Relaxed structures: ZrN

One point defect at a time was put into ZrN: N vacancy; Zr vacancy; O interstitial. The perfect cell has 32 atoms. Its lattice was held, and the atoms relaxed.

A neutral O interstitial in ZrN (Fm-3m), 32-atom cell, relaxed in PBEsol (VASP):
{"group": "I-43m", "cell": {"a": 9.109}, "sites": [["N", "8c", 0.1425, 0.1425, 0.1425], ["N", "24g", 0.1246, 0.1246, 0.6291], ["O", "2a", 0, 0, 0], ["Zr", "8c", 0.1275, 0.1275, 0.8725], ["Zr", "24g", 0.1219, 0.3743, 0.6257]]}
